Relaxed structures: CuS

A uniaxial stress strained CuS along [100]. Positive strain is tensile. The atoms and the rest of the lattice relaxed, so that the only stress is the imposed one.

CuS (P42/mmc), -1.6% uniaxial strain along [100], relaxed in PBEsol (Quantum ESPRESSO) (doubtful):
{"group": "Pmmm", "cell": {"a": 3.368, "b": 3.427, "c": 5.963}, "sites": [["Cu", "1d", 0.5, 0, 0.5], ["Cu", "1e", 0, 0.5, 0], ["S", "2t", 0.5, 0.5, 0.2512]]}

CuS (P42/mmc), -0.8% uniaxial strain along [100], relaxed in PBEsol (Quantum ESPRESSO) (doubtful):
{"group": "Pmmm", "cell": {"a": 3.395, "b": 3.431, "c": 5.95}, "sites": [["Cu", "1d", 0.5, 0, 0.5], ["Cu", "1e", 0, 0.5, 0], ["S", "2t", 0.5, 0.5, 0.2507]]}

CuS (P42/mmc), +0.8% uniaxial strain along [100], relaxed in PBEsol (Quantum ESPRESSO) (doubtful):
{"group": "Pmmm", "cell": {"a": 3.425, "b": 3.45, "c": 5.914}, "sites": [["Cu", "1b", 0.5, 0, 0], ["Cu", "1g", 0, 0.5, 0.5], ["S", "2t", 0.5, 0.5, 0.2495]]}

CuS (P42/mmc), +1.6% uniaxial strain along [100], relaxed in PBEsol (Quantum ESPRESSO) (doubtful):
{"group": "Pmmm", "cell": {"a": 3.422, "b": 3.477, "c": 5.897}, "sites": [["Cu", "1b", 0.5, 0, 0], ["Cu", "1g", 0, 0.5, 0.5], ["S", "2t", 0.5, 0.5, 0.249]]}

CuS (P42/mmc), +1.6% uniaxial strain along [100], other dimensions held, relaxed in PBEsol (Quantum ESPRESSO) (doubtful):
{"group": "Pmmm", "cell": {"a": 3.422, "b": 3.477, "c": 5.928}, "sites": [["Cu", "1b", 0.5, 0, 0], ["Cu", "1g", 0, 0.5, 0.5], ["S", "2t", 0.5, 0.5, 0.2491]]}
